Relaxed structures: CoAu2CuSn2

A uniaxial stress strained CoAu2CuSn2 along [100]. Positive strain is tensile. Indices refer to the conventional cell of the ordered crystal (Immm). On the tetragonal axes of the simpler crystal in which Co and Cu aren't told apart, [100] is of the type <100>. The atoms and the rest of the lattice relaxed, so that the only stress is the imposed one.

CoAu2CuSn2 (Immm), spin-polarized, not the ground state, relaxed in r2SCAN (doubtful):
{"group": "Immm", "cell": {"a": 3.983, "b": 4.217, "c": 12.747}, "sites": [["Au", "4i", 0, 0, 0.1352], ["Co", "2d", 0, 0.5, 0], ["Cu", "2b", 0, 0.5, 0.5], ["Sn", "4i", 0, 0, 0.3519]]}

CoAu2CuSn2 (Immm), spin-polarized, not the ground state, relaxed in HSE06 (doubtful):
{"group": "Immm", "cell": {"a": 4.019, "b": 4.249, "c": 12.927}, "sites": [["Au", "4i", 0, 0, 0.1348], ["Co", "2d", 0, 0.5, 0], ["Cu", "2b", 0, 0.5, 0.5], ["Sn", "4i", 0, 0, 0.3476]]}

CoAu2CuSn2 (Immm), -1.5% uniaxial strain along [100], spin-polarized, not the ground state, relaxed in PBEsol:
{"group": "Immm", "cell": {"a": 3.818, "b": 4.205, "c": 12.817}, "sites": [["Au", "4i", 0, 0, 0.1362], ["Co", "2d", 0, 0.5, 0], ["Cu", "2b", 0, 0.5, 0.5], ["Sn", "4i", 0, 0, 0.351]]}

CoAu2CuSn2 (Immm), -1.5% uniaxial strain along [100], spin-polarized, not the ground state, relaxed in HSE06 (doubtful):
{"group": "Immm", "cell": {"a": 3.959, "b": 4.273, "c": 12.988}, "sites": [["Au", "4i", 0, 0, 0.1351], ["Co", "2d", 0, 0.5, 0], ["Cu", "2b", 0, 0.5, 0.5], ["Sn", "4i", 0, 0, 0.3469]]}

CoAu2CuSn2 (Immm), -0.75% uniaxial strain along [100], spin-polarized, not the ground state, relaxed in PBEsol:
{"group": "Immm", "cell": {"a": 3.847, "b": 4.191, "c": 12.785}, "sites": [["Au", "4i", 0, 0, 0.1359], ["Co", "2d", 0, 0.5, 0], ["Cu", "2b", 0, 0.5, 0.5], ["Sn", "4i", 0, 0, 0.3511]]}

CoAu2CuSn2 (Immm), -0.75% uniaxial strain along [100], spin-polarized, not the ground state, relaxed in HSE06 (doubtful):
{"group": "Immm", "cell": {"a": 3.989, "b": 4.258, "c": 12.957}, "sites": [["Au", "4i", 0, 0, 0.1351], ["Co", "2d", 0, 0.5, 0], ["Cu", "2b", 0, 0.5, 0.5], ["Sn", "4i", 0, 0, 0.3473]]}

CoAu2CuSn2 (Immm), +0.75% uniaxial strain along [100], spin-polarized, not the ground state, relaxed in PBEsol:
{"group": "Immm", "cell": {"a": 3.905, "b": 4.166, "c": 12.725}, "sites": [["Au", "4i", 0, 0, 0.1354], ["Co", "2d", 0, 0.5, 0], ["Cu", "2b", 0, 0.5, 0.5], ["Sn", "4i", 0, 0, 0.3514]]}

CoAu2CuSn2 (Immm), +0.75% uniaxial strain along [100], spin-polarized, not the ground state, relaxed in HSE06 (doubtful):
{"group": "Immm", "cell": {"a": 4.049, "b": 4.237, "c": 12.9}, "sites": [["Au", "4i", 0, 0, 0.1348], ["Co", "2d", 0, 0.5, 0], ["Cu", "2b", 0, 0.5, 0.5], ["Sn", "4i", 0, 0, 0.3479]]}

CoAu2CuSn2 (Immm), +1.5% uniaxial strain along [100], spin-polarized, not the ground state, relaxed in PBEsol:
{"group": "Immm", "cell": {"a": 3.934, "b": 4.155, "c": 12.696}, "sites": [["Au", "4i", 0, 0, 0.1351], ["Co", "2d", 0, 0.5, 0], ["Cu", "2b", 0, 0.5, 0.5], ["Sn", "4i", 0, 0, 0.3516]]}

CoAu2CuSn2 (Immm), +1.5% uniaxial strain along [100], spin-polarized, not the ground state, relaxed in r2SCAN (doubtful):
{"group": "Immm", "cell": {"a": 4.043, "b": 4.176, "c": 12.825}, "sites": [["Au", "4i", 0, 0, 0.1322], ["Co", "2d", 0, 0.5, 0], ["Cu", "2b", 0, 0.5, 0.5], ["Sn", "4i", 0, 0, 0.3474]]}

CoAu2CuSn2 (Immm), +1.5% uniaxial strain along [100], spin-polarized, not the ground state, relaxed in HSE06 (doubtful):
{"group": "Immm", "cell": {"a": 4.079, "b": 4.226, "c": 12.864}, "sites": [["Au", "4i", 0, 0, 0.1347], ["Co", "2d", 0, 0.5, 0], ["Cu", "2b", 0, 0.5, 0.5], ["Sn", "4i", 0, 0, 0.3483]]}

CoAu2CuSn2 (Immm), +1.5% uniaxial strain along [100], other dimensions held, spin-polarized, not the ground state, relaxed in PBEsol:
{"group": "Immm", "cell": {"a": 3.934, "b": 4.178, "c": 12.754}, "sites": [["Au", "4i", 0, 0, 0.1348], ["Co", "2d", 0, 0.5, 0], ["Cu", "2b", 0, 0.5, 0.5], ["Sn", "4i", 0, 0, 0.3515]]}

CoAu2CuSn2 (Immm), +1.5% uniaxial strain along [100], other dimensions held, spin-polarized, not the ground state, relaxed in HSE06 (doubtful):
{"group": "Immm", "cell": {"a": 4.079, "b": 4.25, "c": 12.926}, "sites": [["Au", "4i", 0, 0, 0.1345], ["Co", "2d", 0, 0.5, 0], ["Cu", "2b", 0, 0.5, 0.5], ["Sn", "4i", 0, 0, 0.348]]}
